Relaxed structures: WO2Cl2

Biaxial strain was applied to WO2Cl2 in the (100) plane. Positive strain is tensile. The atoms and the rest of the lattice relaxed, so that the only stress is the imposed one.

WO2Cl2 (Pmc21), relaxed in r2SCAN+rVV10 (our DFT code) (doubtful):
{"group": "Pmc2_1", "cell": {"a": 7.979, "b": 3.865, "c": 7.625}, "sites": [["Cl", "4c", 0.2837, 0.0166, 0.4758], ["O", "2a", 0, 0.0071, 0.2402], ["O", "2a", 0, 0.4926, 0.4925], ["W", "2a", 0, 0.0552, 0.0095]]}

WO2Cl2 (Pmc21), relaxed in rVV10 (our DFT code):
{"group": "Pmc2_1", "cell": {"a": 7.955, "b": 3.906, "c": 7.715}, "sites": [["Cl", "4c", 0.2886, 0.0166, 0.476], ["O", "2a", 0, 0.0064, 0.2403], ["O", "2a", 0, 0.4926, 0.4924], ["W", "2a", 0, 0.0533, 0.0091]]}

WO2Cl2 (Pmc21), relaxed in LDA (SIESTA):
{"group": "Pmc2_1", "cell": {"a": 7.745, "b": 3.811, "c": 7.539}, "sites": [["Cl", "4c", 0.2918, 0.0084, 0.4779], ["O", "2a", 0, 0.0044, 0.2419], ["O", "2a", 0, 0.4838, 0.4916], ["W", "2a", 0, 0.0497, 0.0045]]}

WO2Cl2 (Pmc21), -1% biaxial strain in the (100) plane, relaxed in r2SCAN+rVV10 (our DFT code):
{"group": "Pmc2_1", "cell": {"a": 7.999, "b": 3.826, "c": 7.548}, "sites": [["Cl", "4c", 0.2843, 0.008, 0.4774], ["O", "2a", 0, 0.007, 0.2408], ["O", "2a", 0, 0.4861, 0.4911], ["W", "2a", 0, 0.0567, 0.0072]]}

WO2Cl2 (Pmc21), -1% biaxial strain in the (100) plane, relaxed in rVV10 (our DFT code):
{"group": "Pmc2_1", "cell": {"a": 7.978, "b": 3.867, "c": 7.638}, "sites": [["Cl", "4c", 0.2891, 0.0082, 0.4777], ["O", "2a", 0, 0.0063, 0.2408], ["O", "2a", 0, 0.4866, 0.491], ["W", "2a", 0, 0.0542, 0.0066]]}

WO2Cl2 (Pmc21), -2% biaxial strain in the (100) plane, relaxed in r2SCAN+rVV10 (our DFT code):
{"group": "Pmc2_1", "cell": {"a": 8.021, "b": 3.788, "c": 7.472}, "sites": [["Cl", "4c", 0.2848, 0.002, 0.9793], ["O", "2a", 0, 0.0064, 0.241], ["O", "2a", 0, 0.4792, 0.4896], ["W", "2a", 0, 0.0588, 0.0045]]}

WO2Cl2 (Pmc21), -2% biaxial strain in the (100) plane, relaxed in rVV10 (our DFT code):
{"group": "Pmc2_1", "cell": {"a": 8.003, "b": 3.828, "c": 7.561}, "sites": [["Cl", "4c", 0.2896, 0.0015, 0.9799], ["O", "2a", 0, 0.0057, 0.241], ["O", "2a", 0, 0.4802, 0.4895], ["W", "2a", 0, 0.0556, 0.0036]]}

WO2Cl2 (Pmc21), -3% biaxial strain in the (100) plane, relaxed in r2SCAN+rVV10 (our DFT code) (doubtful):
{"group": "Pmc2_1", "cell": {"a": 8.044, "b": 3.749, "c": 7.395}, "sites": [["Cl", "4c", 0.2852, 0.0137, 0.9817], ["O", "2a", 0, 0.0052, 0.241], ["O", "2a", 0, 0.4716, 0.4881], ["W", "2a", 0, 0.0619, 0.0013]]}

WO2Cl2 (Pmc21), -3% biaxial strain in the (100) plane, relaxed in rVV10 (our DFT code):
{"group": "Pmc2_1", "cell": {"a": 8.027, "b": 3.789, "c": 7.484}, "sites": [["Cl", "4c", 0.29, 0.0129, 0.9824], ["O", "2a", 0, 0.0045, 0.2408], ["O", "2a", 0, 0.4732, 0.488], ["W", "2a", 0, 0.0581, 0.0002]]}

WO2Cl2 (Pmc21), -3% biaxial strain in the (100) plane, other dimensions held, relaxed in r2SCAN+rVV10 (our DFT code):
{"group": "Pmc2_1", "cell": {"a": 7.979, "b": 3.749, "c": 7.395}, "sites": [["Cl", "4c", 0.2874, 0.0134, 0.9815], ["O", "2a", 0, 0.0052, 0.241], ["O", "2a", 0, 0.4716, 0.4882], ["W", "2a", 0, 0.0619, 0.0015]]}

WO2Cl2 (Pmc21), -3% biaxial strain in the (100) plane, other dimensions held, relaxed in rVV10 (our DFT code):
{"group": "Pmc2_1", "cell": {"a": 7.954, "b": 3.789, "c": 7.484}, "sites": [["Cl", "4c", 0.2924, 0.0123, 0.9821], ["O", "2a", 0, 0.0045, 0.2409], ["O", "2a", 0, 0.4733, 0.4881], ["W", "2a", 0, 0.0582, 0.0005]]}
